Relaxed structures: HgAs2O6

Biaxial strain was applied to HgAs2O6 in the (0001) plane. Positive strain is tensile. The atoms and the rest of the lattice relaxed, so that the only stress is the imposed one.

HgAs2O6 (P-31m), relaxed in PBE (Quantum ESPRESSO):
{"group": "P-31m", "cell": {"a": 4.978, "c": 5.116}, "sites": [["As", "2d", "1/3", "2/3", 0.5], ["Hg", "1a", 0, 0, 0], ["O", "6k", 0, 0.3793, 0.2943]]}

HgAs2O6 (P-31m), relaxed in r2SCAN+rVV10 (VASP):
{"group": "P-31m", "cell": {"a": 4.872, "c": 5.009}, "sites": [["As", "2d", "1/3", "2/3", 0.5], ["Hg", "1a", 0, 0, 0], ["O", "6k", 0, 0.3795, 0.2952]]}

HgAs2O6 (P-31m), relaxed in PBE+D4 (CP2K):
{"group": "P-31m", "cell": {"a": 4.951, "c": 5.035}, "sites": [["As", "2d", "1/3", "2/3", 0.5], ["Hg", "1a", 0, 0, 0], ["O", "6k", 0, 0.38, 0.291]]}

HgAs2O6 (P-31m), +0.75% biaxial strain in the (0001) plane, relaxed in PBEsol (VASP):
{"group": "P-31m", "cell": {"a": 4.944, "c": 4.972}, "sites": [["As", "2d", "1/3", "2/3", 0.5], ["Hg", "1a", 0, 0, 0], ["O", "6k", 0, 0.3801, 0.2919]]}

HgAs2O6 (P-31m), +0.75% biaxial strain in the (0001) plane, relaxed in PBE (Quantum ESPRESSO):
{"group": "P-31m", "cell": {"a": 5.016, "c": 5.081}, "sites": [["As", "2d", "1/3", "2/3", 0.5], ["Hg", "1a", 0, 0, 0], ["O", "6k", 0, 0.3804, 0.2934]]}

HgAs2O6 (P-31m), +1.5% biaxial strain in the (0001) plane, relaxed in PBEsol (VASP):
{"group": "P-31m", "cell": {"a": 4.98, "c": 4.936}, "sites": [["As", "2d", "1/3", "2/3", 0.5], ["Hg", "1a", 0, 0, 0], ["O", "6k", 0, 0.3811, 0.2908]]}

HgAs2O6 (P-31m), +1.5% biaxial strain in the (0001) plane, relaxed in PBE (Quantum ESPRESSO):
{"group": "P-31m", "cell": {"a": 5.053, "c": 5.047}, "sites": [["As", "2d", "1/3", "2/3", 0.5], ["Hg", "1a", 0, 0, 0], ["O", "6k", 0, 0.3813, 0.2924]]}

HgAs2O6 (P-31m), +2.25% biaxial strain in the (0001) plane, relaxed in PBEsol (VASP):
{"group": "P-31m", "cell": {"a": 5.017, "c": 4.901}, "sites": [["As", "2d", "1/3", "2/3", 0.5], ["Hg", "1a", 0, 0, 0], ["O", "6k", 0, 0.3819, 0.2898]]}

HgAs2O6 (P-31m), +2.25% biaxial strain in the (0001) plane, relaxed in PBE (Quantum ESPRESSO):
{"group": "P-31m", "cell": {"a": 5.09, "c": 5.015}, "sites": [["As", "2d", "1/3", "2/3", 0.5], ["Hg", "1a", 0, 0, 0], ["O", "6k", 0, 0.3822, 0.2916]]}

HgAs2O6 (P-31m), +2.25% biaxial strain in the (0001) plane, relaxed in r2SCAN+rVV10 (VASP):
{"group": "P-31m", "cell": {"a": 4.981, "c": 4.897}, "sites": [["As", "2d", "1/3", "2/3", 0.5], ["Hg", "1a", 0, 0, 0], ["O", "6k", 0, 0.3826, 0.2918]]}

HgAs2O6 (P-31m), +2.25% biaxial strain in the (0001) plane, relaxed in PBE+D4 (CP2K):
{"group": "P-31m", "cell": {"a": 5.062, "c": 4.93}, "sites": [["As", "2d", "1/3", "2/3", 0.5], ["Hg", "1a", 0, 0, 0], ["O", "6k", 0, 0.3828, 0.2877]]}

HgAs2O6 (P-31m), +2.25% biaxial strain in the (0001) plane, other dimensions held, relaxed in PBEsol (VASP):
{"group": "P-31m", "cell": {"a": 5.017, "c": 5.009}, "sites": [["As", "2d", "1/3", "2/3", 0.5], ["Hg", "1a", 0, 0, 0], ["O", "6k", 0, 0.3812, 0.2937]]}

HgAs2O6 (P-31m), +2.25% biaxial strain in the (0001) plane, other dimensions held, relaxed in PBE (Quantum ESPRESSO):
{"group": "P-31m", "cell": {"a": 5.09, "c": 5.116}, "sites": [["As", "2d", "1/3", "2/3", 0.5], ["Hg", "1a", 0, 0, 0], ["O", "6k", 0, 0.3817, 0.295]]}
